Mg5HgSTe3Se2 (Cm)

Mg5HgSTe3Se2 was modelled from Cd5HgSTe5 (Cm; itself made from CdTe by substitution) by replacing Cd by Mg, then replacing 40% of the Te by Se in an ordered pattern.

Method
Structure relaxed by PBEsol in the program VASP. Also run on that structure: the hybrid HSE06@PBE (GPAW). Relaxed separately: the machine-learned potential MACE-MPA-0.

Computing times, on virtual CPUs of a shared server
Method | k-points | One run
PBEsol (VASP) | 6×6×3 | not given
HSE06@PBE (GPAW) | 3×3×2 | 5.2 min on 4 CPUs
MACE-MPA-0 | n/a | under 1 s on 1 CPU
One run is the wall time to compute the 12-atom cell from scratch, at fixed geometry with those k-points, plus any analysis of its bands, orbitals and charges, which differs between methods.

Spin-orbit coupling is left out of the properties listed below, though the crystal holds Hg and Te. The formation energy's elemental references include the S8 molecule.

Structure
data_Mg5HgSTe3Se2
_symmetry_space_group_name_H-M 'Cm'
_symmetry_Int_Tables_number 8
_cell_length_a 16.085
_cell_length_b 4.37
_cell_length_c 10.314
_cell_angle_alpha 90
_cell_angle_beta 105.21
_cell_angle_gamma 90
loop_
_atom_site_label
_atom_site_fract_x
_atom_site_fract_y
_atom_site_fract_z
S1 0.4078 0 0.9269
Mg1 0.5402 0 0.1166
Mg2 0.2888 0 0.0359
Mg3 0.2146 0 0.4258
Mg4 0.9545 0 0.4025
Mg5 0.8957 0 0.7982
Te1 0.68 0 0.9973
Te2 0.3526 0 0.3123
Se1 0.0643 0 0.2585
Se2 0.0067 0 0.6583
Te3 0.7392 0 0.5961
Hg1 0.6056 0 0.7216

Properties
Band gap (eV): PBEsol gives 1.28, HSE06@PBE gives 2.18
Formation energy (eV/atom): PBEsol gives −0.884, MACE-MPA-0 gives −0.936
Volume per atom (Å³): PBEsol gives 29.15, MACE-MPA-0 gives 30.46
Bulk modulus (GPa): MACE-MPA-0 gives 39

In PBEsol the gap is direct; the valence edge is mainly Te p and Se p.

Stability
At 0 K, MACE-MPA-0 finds no imaginary vibration in a supercell of 24 atoms. Its PBEsol energy of mixing from Mg5HgSTe5 and Mg5HgSSe5 in the Cm structure is +13 meV/atom.